Relaxed structures: CrGa4

In CrGa4, one Cr atom in 5 was replaced by Ti, Co or W. All runs used one cell of 25 atoms, in which the atoms and the lattice relaxed.

CrGa4 (R-3m), relaxed in r2SCAN:
{"group": "R-3m", "cell": {"a": 7.919, "c": 4.851}, "sites": [["Cr", "3a", 0, 0, 0], ["Ga", "3b", 0, 0, 0.5], ["Ga", "9d", 0, 0.5, 0.5]]}

CrGa4 (R-3m), relaxed in PBEsol:
{"group": "R-3m", "cell": {"a": 7.89, "c": 4.833}, "sites": [["Cr", "3a", 0, 0, 0], ["Ga", "3b", 0, 0, 0.5], ["Ga", "9d", 0, 0.5, 0.5]]}

CrGa4 (R-3m), relaxed in r2SCAN+rVV10:
{"group": "R-3m", "cell": {"a": 7.892, "c": 4.835}, "sites": [["Cr", "3a", 0, 0, 0], ["Ga", "3b", 0, 0, 0.5], ["Ga", "9d", 0, 0.5, 0.5]]}

CrGa4 (started in R-3m), relaxed in HSE06:
{"group": "Im-3m", "cell": {"a": 5.599}, "sites": [["Cr", "2a", 0, 0, 0], ["Ga", "8c", 0.25, 0.25, 0.25]]}

Ti substituting for Cr in CrGa4 (R-3m), 1 in 5, relaxed in r2SCAN:
{"group": "R-3m", "cell": {"a": 8.019, "c": 24.545}, "sites": [["Cr", "6c", 0, 0, 0.2013], ["Cr", "6c", 0, 0, 0.4016], ["Ga", "3b", 0, 0, 0.5], ["Ga", "6c", 0, 0, 0.1034], ["Ga", "6c", 0, 0, 0.3009], ["Ga", "9d", 0, 0.5, 0.5], ["Ga", "18h", 0.0007, 0.5004, 0.9002], ["Ga", "18h", 0.0094, 0.5047, 0.2981], ["Ti", "3a", 0, 0, 0]]}

Ti substituting for Cr in CrGa4 (R-3m), 1 in 5, relaxed in PBEsol:
{"group": "R-3m", "cell": {"a": 7.985, "c": 24.438}, "sites": [["Cr", "6c", 0, 0, 0.2012], ["Cr", "6c", 0, 0, 0.4015], ["Ga", "3b", 0, 0, 0.5], ["Ga", "6c", 0, 0, 0.1031], ["Ga", "6c", 0, 0, 0.3009], ["Ga", "9d", 0, 0.5, 0.5], ["Ga", "18h", 0.0007, 0.5004, 0.9002], ["Ga", "18h", 0.0086, 0.5043, 0.2983], ["Ti", "3a", 0, 0, 0]]}

Ti substituting for Cr in CrGa4 (R-3m), 1 in 5, relaxed in r2SCAN+rVV10:
{"group": "R-3m", "cell": {"a": 7.991, "c": 24.462}, "sites": [["Cr", "6c", 0, 0, 0.2013], ["Cr", "6c", 0, 0, 0.4016], ["Ga", "3b", 0, 0, 0.5], ["Ga", "6c", 0, 0, 0.1033], ["Ga", "6c", 0, 0, 0.3009], ["Ga", "9d", 0, 0.5, 0.5], ["Ga", "18h", 0.0007, 0.5003, 0.9002], ["Ga", "18h", 0.0092, 0.5046, 0.2982], ["Ti", "3a", 0, 0, 0]]}

Ti substituting for Cr in CrGa4 (R-3m), 1 in 5, relaxed in HSE06:
{"group": "R-3m", "cell": {"a": 8.024, "c": 24.549}, "sites": [["Cr", "6c", 0, 0, 0.2013], ["Cr", "6c", 0, 0, 0.4016], ["Ga", "3b", 0, 0, 0.5], ["Ga", "6c", 0, 0, 0.1037], ["Ga", "6c", 0, 0, 0.3008], ["Ga", "9d", 0, 0.5, 0.5], ["Ga", "18h", 0.0008, 0.5004, 0.9002], ["Ga", "18h", 0.0102, 0.5051, 0.298], ["Ti", "3a", 0, 0, 0]]}

Co substituting for Cr in CrGa4 (R-3m), 1 in 5, relaxed in r2SCAN:
{"group": "R-3m", "cell": {"a": 7.886, "c": 24.102}, "sites": [["Co", "3a", 0, 0, 0], ["Cr", "6c", 0, 0, 0.1979], ["Cr", "6c", 0, 0, 0.3987], ["Ga", "3b", 0, 0, 0.5], ["Ga", "6c", 0, 0, 0.0991], ["Ga", "6c", 0, 0, 0.2983], ["Ga", "9d", 0, 0.5, 0.5], ["Ga", "18h", 0.0007, 0.5003, 0.9001], ["Ga", "18h", 0.001, 0.5005, 0.3012]]}

Co substituting for Cr in CrGa4 (R-3m), 1 in 5, relaxed in PBEsol:
{"group": "R-3m", "cell": {"a": 7.856, "c": 24.021}, "sites": [["Co", "3a", 0, 0, 0], ["Cr", "6c", 0, 0, 0.1979], ["Cr", "6c", 0, 0, 0.3987], ["Ga", "3b", 0, 0, 0.5], ["Ga", "6c", 0, 0, 0.0991], ["Ga", "6c", 0, 0, 0.2983], ["Ga", "9d", 0, 0.5, 0.5], ["Ga", "18h", 0.0006, 0.5003, 0.9], ["Ga", "18h", 0.0008, 0.5004, 0.3011]]}

Co substituting for Cr in CrGa4 (R-3m), 1 in 5, relaxed in r2SCAN+rVV10:
{"group": "R-3m", "cell": {"a": 7.859, "c": 24.023}, "sites": [["Co", "3a", 0, 0, 0], ["Cr", "6c", 0, 0, 0.1979], ["Cr", "6c", 0, 0, 0.3987], ["Ga", "3b", 0, 0, 0.5], ["Ga", "6c", 0, 0, 0.0991], ["Ga", "6c", 0, 0, 0.2984], ["Ga", "9d", 0, 0.5, 0.5], ["Ga", "18h", 0.0006, 0.5003, 0.9001], ["Ga", "18h", 0.0009, 0.5004, 0.3011]]}

Co substituting for Cr in CrGa4 (R-3m), 1 in 5, relaxed in HSE06:
{"group": "R-3m", "cell": {"a": 7.892, "c": 24.094}, "sites": [["Co", "3a", 0, 0, 0], ["Cr", "6c", 0, 0, 0.1979], ["Cr", "6c", 0, 0, 0.3988], ["Ga", "3b", 0, 0, 0.5], ["Ga", "6c", 0, 0, 0.0993], ["Ga", "6c", 0, 0, 0.2984], ["Ga", "9d", 0, 0.5, 0.5], ["Ga", "18h", 0.0008, 0.5004, 0.9003], ["Ga", "18h", 0.0016, 0.5008, 0.3011]]}

W substituting for Cr in CrGa4 (R-3m), 1 in 5, relaxed in r2SCAN:
{"group": "R-3m", "cell": {"a": 7.992, "c": 24.476}, "sites": [["Cr", "6c", 0, 0, 0.201], ["Cr", "6c", 0, 0, 0.4011], ["Ga", "3b", 0, 0, 0.5], ["Ga", "6c", 0, 0, 0.1029], ["Ga", "6c", 0, 0, 0.3005], ["Ga", "9d", 0, 0.5, 0.5], ["Ga", "18h", 0.0005, 0.5002, 0.8997], ["Ga", "18h", 0.0082, 0.5041, 0.2987], ["W", "3a", 0, 0, 0]]}

W substituting for Cr in CrGa4 (R-3m), 1 in 5, relaxed in PBEsol:
{"group": "R-3m", "cell": {"a": 7.964, "c": 24.387}, "sites": [["Cr", "6c", 0, 0, 0.201], ["Cr", "6c", 0, 0, 0.4011], ["Ga", "3b", 0, 0, 0.5], ["Ga", "6c", 0, 0, 0.1029], ["Ga", "6c", 0, 0, 0.3005], ["Ga", "9d", 0, 0.5, 0.5], ["Ga", "18h", 0.0005, 0.5003, 0.8996], ["Ga", "18h", 0.0082, 0.5041, 0.2987], ["W", "3a", 0, 0, 0]]}

W substituting for Cr in CrGa4 (R-3m), 1 in 5, relaxed in r2SCAN+rVV10:
{"group": "R-3m", "cell": {"a": 7.966, "c": 24.395}, "sites": [["Cr", "6c", 0, 0, 0.201], ["Cr", "6c", 0, 0, 0.4011], ["Ga", "3b", 0, 0, 0.5], ["Ga", "6c", 0, 0, 0.1029], ["Ga", "6c", 0, 0, 0.3006], ["Ga", "9d", 0, 0.5, 0.5], ["Ga", "18h", 0.0005, 0.5002, 0.8997], ["Ga", "18h", 0.0082, 0.5041, 0.2987], ["W", "3a", 0, 0, 0]]}

W substituting for Cr in CrGa4 (R-3m), 1 in 5, relaxed in HSE06:
{"group": "R-3m", "cell": {"a": 7.997, "c": 24.475}, "sites": [["Cr", "6c", 0, 0, 0.201], ["Cr", "6c", 0, 0, 0.4011], ["Ga", "3b", 0, 0, 0.5], ["Ga", "6c", 0, 0, 0.103], ["Ga", "6c", 0, 0, 0.3005], ["Ga", "9d", 0, 0.5, 0.5], ["Ga", "18h", 0.0005, 0.5003, 0.8997], ["Ga", "18h", 0.0085, 0.5043, 0.2986], ["W", "3a", 0, 0, 0]]}
